Relaxed structures: LaScSn6

One point defect at a time was put into LaScSn6: Sc-on-Sn antisite (next to 4 Sc and 8 Sn); La vacancy. The perfect cell has 32 atoms. Its lattice was held, and the atoms relaxed.

LaScSn6 (P4/mmm), relaxed in r2SCAN:
{"group": "P4/mmm", "cell": {"a": 4.781, "c": 9.088}, "sites": [["La", "1a", 0, 0, 0], ["Sc", "1b", 0, 0, 0.5], ["Sn", "1c", 0.5, 0.5, 0], ["Sn", "1d", 0.5, 0.5, 0.5], ["Sn", "4i", 0, 0.5, 0.266]]}

LaScSn6 (P4/mmm), relaxed in PBEsol:
{"group": "P4/mmm", "cell": {"a": 4.729, "c": 8.969}, "sites": [["La", "1a", 0, 0, 0], ["Sc", "1b", 0, 0, 0.5], ["Sn", "1c", 0.5, 0.5, 0], ["Sn", "1d", 0.5, 0.5, 0.5], ["Sn", "4i", 0, 0.5, 0.2641]]}

A neutral Sc-on-Sn antisite (next to 4 Sc and 8 Sn) in LaScSn6 (P4/mmm), 32-atom cell, relaxed in r2SCAN:
{"group": "I4/mmm", "cell": {"a": 9.563, "c": 18.177}, "sites": [["La", "8f", 0.25, 0.25, 0.25], ["Sc", "2b", 0, 0, 0.5], ["Sc", "8h", 0.2354, 0.2354, 0], ["Sn", "2a", 0, 0, 0], ["Sn", "4c", 0, 0.5, 0], ["Sn", "4d", 0, 0.5, 0.25], ["Sn", "4e", 0, 0, 0.2491], ["Sn", "16n", 0, 0.2431, 0.3883], ["Sn", "16n", 0, 0.2534, 0.1196]]}

A neutral Sc-on-Sn antisite (next to 4 Sc and 8 Sn) in LaScSn6 (P4/mmm), 32-atom cell, relaxed in PBEsol:
{"group": "I4/mmm", "cell": {"a": 9.458, "c": 17.939}, "sites": [["La", "8f", 0.25, 0.25, 0.25], ["Sc", "2b", 0, 0, 0.5], ["Sc", "8h", 0.2363, 0.2363, 0], ["Sn", "2a", 0, 0, 0], ["Sn", "4c", 0, 0.5, 0], ["Sn", "4d", 0, 0.5, 0.25], ["Sn", "4e", 0, 0, 0.2495], ["Sn", "16n", 0, 0.2434, 0.3873], ["Sn", "16n", 0, 0.2531, 0.1203]]}

A neutral La vacancy in LaScSn6 (P4/mmm), 32-atom cell, relaxed in r2SCAN:
{"group": "I4/mmm", "cell": {"a": 9.563, "c": 18.177}, "sites": [["La", "2b", 0, 0, 0.5], ["La", "4c", 0, 0.5, 0], ["Sc", "4d", 0, 0.5, 0.25], ["Sc", "4e", 0, 0, 0.2473], ["Sn", "8f", 0.25, 0.25, 0.25], ["Sn", "8h", 0.2404, 0.2404, 0], ["Sn", "16n", 0, 0.2365, 0.1251], ["Sn", "16n", 0, 0.2497, 0.3659]]}

A neutral La vacancy in LaScSn6 (P4/mmm), 32-atom cell, relaxed in PBEsol:
{"group": "I4/mmm", "cell": {"a": 9.458, "c": 17.939}, "sites": [["La", "2b", 0, 0, 0.5], ["La", "4c", 0, 0.5, 0], ["Sc", "4d", 0, 0.5, 0.25], ["Sc", "4e", 0, 0, 0.2486], ["Sn", "8f", 0.25, 0.25, 0.25], ["Sn", "8h", 0.2421, 0.2421, 0], ["Sn", "16n", 0, 0.2383, 0.1256], ["Sn", "16n", 0, 0.2502, 0.3675]]}
